Computed properties of CuAgIn2Se2Te2 (P1)

CuAgIn2Se2Te2 was derived from CuAlSeTe (Cc) by replacing 50% of the Cu by Ag in an ordered pattern, then replacing Al by In.

Method
We optimised the atoms and lattice with plane-wave r2SCAN in our DFT code. We then ran the hybrid HSE06 (VASP) on the result. For comparison we relaxed it with PBEsol (our DFT code).

Computing times, on virtual CPUs of a shared AMD EPYC server
Method | k-points | One run
r2SCAN (our DFT code) | 5×5×5 | 3.3 min on 1 CPU
r2SCAN (VASP) | 5×5×5 | not given
PBEsol (our DFT code) | 5×5×5 | 2.2 min on 1 CPU
mBJ (VASP) | 5×5×5 | not given
HSE06 (VASP) | 3×3×3 | not given
HISS (our DFT code) | 3×3×3 | 3.1 min on 1 CPU
One run is the wall time to compute the 8-atom cell from scratch, at fixed geometry with those k-points, plus any analysis of its bands, orbitals and charges, which differs between methods. Semilocal runs correct the energies, forces and stresses of HISS (our DFT code) for a coarse k-mesh, and a single run's time leaves them out.

Spin-orbit coupling is left out of the properties listed below, though the crystal holds Te.

Properties
Property | Method and value
Band gap (eV) | r2SCAN gives 0.27, HSE06 gives 0.83, PBEsol gives 0.00
Formation energy (eV/atom) | r2SCAN gives −0.446, PBEsol gives −0.294
Volume per atom (Å³) | r2SCAN gives 29.07, PBEsol gives 28.31
Bulk modulus (GPa) | PBEsol gives 53
Shear modulus (GPa) | PBEsol gives 18
Debye temperature from elasticity (K) | PBEsol gives 188

The r2SCAN gap is so narrow that the bands may be crossed or inverted. The hybrid HISS in our DFT code disagrees on the band gap, giving 1.33 eV. TM in the program VASP has no result, as its relaxation didn't settle in 14 steps.

Stability
At 0 K, r2SCAN finds no imaginary vibration at the zone centre.

Structure
The crystal is triclinic (P1). Its primitive cell in POSCAR format:
CuAgIn2Se2Te2
1.0
4.3424 -4.3435 -0.0241
4.3488 4.3501 0.0137
-4.2819 0.0226 6.1616
In Ag Cu Se Te
2 1 1 2 2
Direct
0.6379 0.4054 0.4994
0.4072 0.64 0.9994
0.8622 0.1417 0.0004
0.138 0.863 0.5003
0.7829 0.5366 0.2646
0.4925 0.7662 0.7344
0.0237 0.2372 0.739
0.2499 0.004 0.261